Relaxed structures: NiAgCu2

In NiAgCu2, every Cu atom was replaced by Co or Pt. Each began in the structure of NiAgCu2, and the atoms and the lattice relaxed within its symmetry.

NiAgCu2 (P4/mmm), relaxed in PBE (VASP):
{"group": "P4/mmm", "cell": {"a": 3.783, "c": 3.667}, "sites": [["Ag", "1c", 0.5, 0.5, 0], ["Cu", "2e", 0, 0.5, 0.5], ["Ni", "1a", 0, 0, 0]]}

NiAgPt2 (P4/mmm), spin-polarized, relaxed in LDA (SIESTA):
{"group": "P4/mmm", "cell": {"a": 3.813, "c": 3.839}, "sites": [["Ag", "1c", 0.5, 0.5, 0], ["Ni", "1a", 0, 0, 0], ["Pt", "2e", 0, 0.5, 0.5]]}

NiAgPt2 (P4/mmm), held on the lattice of NiAgCu2, spin-polarized, relaxed in PBE (VASP):
{"group": "P4/mmm", "cell": {"a": 3.783, "c": 3.667}, "sites": [["Ag", "1c", 0.5, 0.5, 0], ["Ni", "1a", 0, 0, 0], ["Pt", "2e", 0, 0.5, 0.5]]}
